Relaxed structures: GeO2

The crystal structure of GeO2 was changed from Fd-3m to P41212, rutile, P3221 or fluorite. The composition was held, and the atoms and the lattice relaxed within each structure's symmetry.

GeO2 (Fm-3m), unstable to distortion according to a learned potential, relaxed in LDA (VASP):
{"group": "Fm-3m", "cell": {"a": 4.736}, "sites": [["Ge", "4a", 0, 0, 0], ["O", "8c", 0.25, 0.25, 0.25]]}
